Relaxed structures: Sn2SSe

The S and Se atoms of Sn2SSe were arranged in different patterns on the sites that they share. All patterns used one cell of 16 atoms with 8 of these sites, and the atoms and the lattice relaxed.

Sn2SSe (Pmn21), relaxed in PBEsol (GPAW):
{"group": "Pmn2_1", "cell": {"a": 4.066, "b": 11.308, "c": 4.282}, "sites": [["S", "2a", 0, 0.8985, 0.5113], ["Se", "2a", 0, 0.3931, 0.972], ["Sn", "2a", 0, 0.1267, 0.6038], ["Sn", "2a", 0, 0.6361, 0.9129]]}

Sn2SSe (P21/c), relaxed in PBEsol (GPAW):
{"group": "P2_1/c", "cell": {"a": 5.919, "b": 11.289, "c": 5.909, "beta": 92.95}, "sites": [["S", "4e", 0.1316, 0.1457, 0.6205], ["Se", "4e", 0.3633, 0.6452, 0.3918], ["Sn", "4e", 0.1649, 0.124, 0.0697], ["Sn", "4e", 0.3175, 0.6131, 0.917]]}

Sn2SSe (Cm), relaxed in PBEsol (GPAW):
{"group": "Cm", "cell": {"a": 8.573, "b": 8.14, "c": 11.288, "beta": 90.2}, "sites": [["S", "2a", 0.2495, 0, 0.8982], ["S", "2a", 0.4884, 0.5, 0.3928], ["S", "4b", 0.0035, 0.2518, 0.1039], ["Se", "2a", 0.258, 0.5, 0.8961], ["Se", "2a", 0.4795, 0, 0.394], ["Se", "4b", 0.2336, 0.2517, 0.6054], ["Sn", "2a", 0.3005, 0, 0.1271], ["Sn", "2a", 0.3027, 0.5, 0.1367], ["Sn", "2a", 0.4545, 0, 0.6372], ["Sn", "2a", 0.4563, 0.5, 0.6247], ["Sn", "4b", 0.0411, 0.2421, 0.8738], ["Sn", "4b", 0.1937, 0.2427, 0.3634]]}

Sn2SSe (P21/m), relaxed in PBEsol (GPAW):
{"group": "P2_1/m", "cell": {"a": 4.294, "b": 4.068, "c": 11.271, "beta": 90.36}, "sites": [["S", "2e", 0.0185, 0.75, 0.8566], ["Se", "2e", 0.4797, 0.75, 0.3541], ["Sn", "2e", 0.0747, 0.75, 0.6247], ["Sn", "2e", 0.3814, 0.75, 0.113]]}
